Relaxed structures: InAlSb2

Shear strain was applied to InAlSb2 between [1-100] and [0001]. The strain is the decrease of the right angle between them, in hundredths of a radian. Indices refer to the conventional cell of the ordered crystal (R3m). On the cubic axes of the simpler crystal in which Al and In aren't told apart, [0001] is of the type <111> and [1-100] is of the type <211>. Only the atoms relaxed in the strained cells.

InAlSb2 (R3m), relaxed in PBE (VASP):
{"group": "R3m", "cell": {"a": 4.545, "c": 22.285}, "sites": [["Al", "3a", 0, 0, 0.0003], ["In", "3a", 0, 0, 0.4994], ["Sb", "3a", 0, 0, 0.3708], ["Sb", "3a", 0, 0, 0.8795]]}

InAlSb2 (R3m), relaxed in PBEsol+D3 (SIESTA):
{"group": "R3m", "cell": {"a": 4.476, "c": 21.934}, "sites": [["Al", "3a", 0, 0, 0.9994], ["In", "3a", 0, 0, 0.5008], ["Sb", "3a", 0, 0, 0.1207], ["Sb", "3a", 0, 0, 0.6291]]}

InAlSb2 (R3m), +2.25% shear strain between [1-100] and [0001], relaxed in PBE (VASP):
{"group": "Cm", "cell": {"a": 7.873, "b": 4.545, "c": 7.823, "beta": 108.31}, "sites": [["Al", "2a", 0.0007, 0, 0.0009], ["In", "2a", 0.0006, 0.5, 0.4983], ["Sb", "2a", 0.3699, 0, 0.1123], ["Sb", "2a", 0.3788, 0.5, 0.6385]]}

InAlSb2 (R3m), +2.25% shear strain between [1-100] and [0001], relaxed in r2SCAN (VASP):
{"group": "Cm", "cell": {"a": 7.797, "b": 4.501, "c": 7.749, "beta": 108.3}, "sites": [["Al", "2a", 0.0004, 0, 0.001], ["In", "2a", 0.0009, 0.5, 0.4981], ["Sb", "2a", 0.3698, 0, 0.1128], ["Sb", "2a", 0.3789, 0.5, 0.6381]]}

InAlSb2 (R3m), +2.25% shear strain between [1-100] and [0001], relaxed in PBEsol+D3 (SIESTA):
{"group": "Cm", "cell": {"a": 7.753, "b": 4.476, "c": 7.7, "beta": 108.32}, "sites": [["Al", "2a", 0.0007, 0, 0.0017], ["In", "2a", 0.0009, 0.5, 0.4977], ["Sb", "2a", 0.3696, 0, 0.1127], ["Sb", "2a", 0.3788, 0.5, 0.6379]]}

InAlSb2 (R3m), +4.5% shear strain between [1-100] and [0001], relaxed in PBE (VASP):
{"group": "Cm", "cell": {"a": 7.874, "b": 4.545, "c": 7.768, "beta": 107.15}, "sites": [["Al", "2a", 0.0009, 0, 0.0009], ["In", "2a", 0.0019, 0.5, 0.4982], ["Sb", "2a", 0.3689, 0, 0.1124], ["Sb", "2a", 0.3783, 0.5, 0.6386]]}

InAlSb2 (R3m), +4.5% shear strain between [1-100] and [0001], relaxed in r2SCAN (VASP):
{"group": "Cm", "cell": {"a": 7.798, "b": 4.501, "c": 7.694, "beta": 107.15}, "sites": [["Al", "2a", 0.0006, 0, 0.001], ["In", "2a", 0.0023, 0.5, 0.498], ["Sb", "2a", 0.3687, 0, 0.1128], ["Sb", "2a", 0.3784, 0.5, 0.6382]]}

InAlSb2 (R3m), +4.5% shear strain between [1-100] and [0001], relaxed in PBEsol+D3 (SIESTA):
{"group": "Cm", "cell": {"a": 7.755, "b": 4.476, "c": 7.646, "beta": 107.16}, "sites": [["Al", "2a", 0.0008, 0, 0.0017], ["In", "2a", 0.0025, 0.5, 0.4975], ["Sb", "2a", 0.3683, 0, 0.1128], ["Sb", "2a", 0.3783, 0.5, 0.6379]]}

InAlSb2 (R3m), +6.75% shear strain between [1-100] and [0001], relaxed in PBE (VASP):
{"group": "Cm", "cell": {"a": 7.877, "b": 4.545, "c": 7.714, "beta": 105.99}, "sites": [["Al", "2a", 0.0011, 0, 0.0008], ["In", "2a", 0.0032, 0.5, 0.498], ["Sb", "2a", 0.3679, 0, 0.1124], ["Sb", "2a", 0.3778, 0.5, 0.6387]]}

InAlSb2 (R3m), +6.75% shear strain between [1-100] and [0001], relaxed in PBEsol (GPAW):
{"group": "Cm", "cell": {"a": 7.754, "b": 4.474, "c": 7.586, "beta": 106.01}, "sites": [["Al", "2a", 0.0014, 0, 0.0014], ["In", "2a", 0.0034, 0.5, 0.4979], ["Sb", "2a", 0.368, 0, 0.1132], ["Sb", "2a", 0.3772, 0.5, 0.6376]]}

InAlSb2 (R3m), +6.75% shear strain between [1-100] and [0001], relaxed in r2SCAN (VASP):
{"group": "Cm", "cell": {"a": 7.801, "b": 4.501, "c": 7.641, "beta": 105.98}, "sites": [["Al", "2a", 0.0006, 0, 0.0009], ["In", "2a", 0.0038, 0.5, 0.4979], ["Sb", "2a", 0.3676, 0, 0.1129], ["Sb", "2a", 0.378, 0.5, 0.6382]]}

InAlSb2 (R3m), +6.75% shear strain between [1-100] and [0001], relaxed in PBEsol+D3 (SIESTA):
{"group": "Cm", "cell": {"a": 7.757, "b": 4.476, "c": 7.593, "beta": 106.0}, "sites": [["Al", "2a", 0.001, 0, 0.0017], ["In", "2a", 0.0041, 0.5, 0.4974], ["Sb", "2a", 0.3671, 0, 0.1129], ["Sb", "2a", 0.3778, 0.5, 0.638]]}
